Crystal record: Y3Zn2CdIn6 (C2/m)

This crystal was modelled from YZnIn2 (P4/mmm) by replacing 33.3% of the Zn by Cd in an ordered pattern.

Our DFT code relaxed the cell in r2SCAN, with our DFT code's soft PAW datasets, plane waves to 500 eV, Gaussian smearing of 0.1 eV. A copy was also relaxed with PBEsol (our DFT code) and the hybrid HSEsol+SOC (our DFT code).

Computing times, on virtual CPUs of a shared AMD EPYC server
Method | k-points | One run
r2SCAN (our DFT code) | 6×6×4 | 2.7 min on 1 CPU
r2SCAN (VASP) | 6×6×4 | not given
PBEsol (our DFT code) | 6×6×4 | 75 s on 1 CPU
TM (VASP) | 6×6×4 | not given
r2SCAN+D3(BJ)-ATM (our DFT code) | 6×6×4 | 72 s on 1 CPU
HSE06 (our DFT code) | 6×6×4 | 90 s on 8 CPUs
HSEsol+SOC (our DFT code) | 6×6×4 | 6.4 min on 16 CPUs
One run is the wall time to compute the 12-atom cell from scratch, at fixed geometry with those k-points, plus any analysis of its bands, orbitals and charges, which differs between methods.

HSEsol+SOC tends to make a metal's bands too wide and its moments too large, so a GGA is often nearer to measurement. HSEsol is HSE06's screened hybrid on PBEsol in place of PBE. The density of states is a broadened average over interpolated bands, and can be 20% or more from the value at the Fermi level itself.

Formation energy (eV/atom): r2SCAN gives −0.475, PBEsol gives −0.436
Volume per atom (Å³): r2SCAN gives 22.90, PBEsol gives 22.18, HSEsol+SOC gives 22.22
Bulk modulus (GPa): PBEsol gives 69
Density of states within 0.4 eV of E_F (states/eV per atom): r2SCAN gives 0.33, PBEsol gives 0.36, HSEsol+SOC gives 0.29

It has no band gap in r2SCAN, and the states at the Fermi level are mainly Y d and In p. It has none in HSE06 or HSEsol+SOC either.

At 0 K, r2SCAN finds no imaginary vibration at the zone centre. Its r2SCAN energy of mixing from YZnIn2 and YCdIn2 in the P4/mmm structure is +3 meV/atom.

The crystal is monoclinic (C2/m). Its primitive cell in extended XYZ format, in Å:
12
Lattice="4.5198 -4.5198 0 -4.5158 0.004 -4.5125 4.492 4.492 -4.4926" pbc="T T T"
Cd 2.253 -2.266 -4.506
Zn 2.235 2.235 -4.474
Zn 2.268 -2.252 -0.025
Y 4.461 4.461 -4.496
Y -0.007 -0.007 -4.506
Y 4.533 0.013 -4.496
In 4.466 2.229 -6.748
In 4.511 -2.268 -2.25
In 0.013 2.25 -6.757
In 2.229 4.466 -6.748
In 2.251 -0.009 -2.25
In 2.25 0.013 -6.757